Crystal record: In2NCl (R3m)

In2NCl was derived from In2NI (R3m; itself made from InSe by substitution) by replacing I by Cl.

PBE+D3(BJ): plane-wave DFT (VASP), gave the structure
PET-OMAD-S+D3(BJ): machine-learned potential, relaxed for itself
r2SCAN+D3(BJ): meta-GGA DFT (VASP), at the PBE+D3(BJ) geometry

Computing times, on virtual CPUs of a shared server
Method | k-points | One run
PBE+D3(BJ) (VASP) | 9×9×9 | 4.4 min on 1 CPU
r2SCAN+D3(BJ) (VASP) | 9×9×9 | 14 min on 1 CPU
PET-OMAD-S+D3(BJ) | n/a | under 1 s on 1 CPU
One run is the wall time to compute the 4-atom cell from scratch, at fixed geometry with those k-points, plus any analysis of its bands, orbitals and charges, which differs between methods.

A machine-learned potential finds that this structure, once disturbed, distorts and gains at least 81 meV per atom. In PBE+D3(BJ), the valence edge lies off the points of symmetry and was only roughly located, which at times puts the hole mass 10% or more off.

The crystal is trigonal (R3m). Its primitive cell in POSCAR format:
In2NCl
1.0
1.7905 3.1013 0
-1.7905 3.1013 0
0 -2.0675 8.0465
N In Cl
1 2 1
Direct
0.3518 0.3518 0.0553
0.9019 0.9019 0.7057
0.0369 0.0369 0.1106
0.1517 0.1517 0.4552

Property | Method and value
Band gap (eV) | PBE+D3(BJ) gives 0.59, r2SCAN+D3(BJ) gives 0.69
Formation energy (eV/atom) | PBE+D3(BJ) gives −0.164, PET-OMAD-S+D3(BJ) gives −0.175
Volume per atom (Å³) | PBE+D3(BJ) gives 22.34, PET-OMAD-S+D3(BJ) gives 20.77
Harmonic-mean electron mass (m_e) | PBE+D3(BJ) gives 0.356
Harmonic-mean hole mass (m_e) | PBE+D3(BJ) gives 0.49

In PBE+D3(BJ) the gap is indirect; the valence edge is mainly N p.

At 0 K, PET-OMAD-S+D3(BJ) finds it unstable, with imaginary vibration at the zone centre (down to 33i cm⁻¹).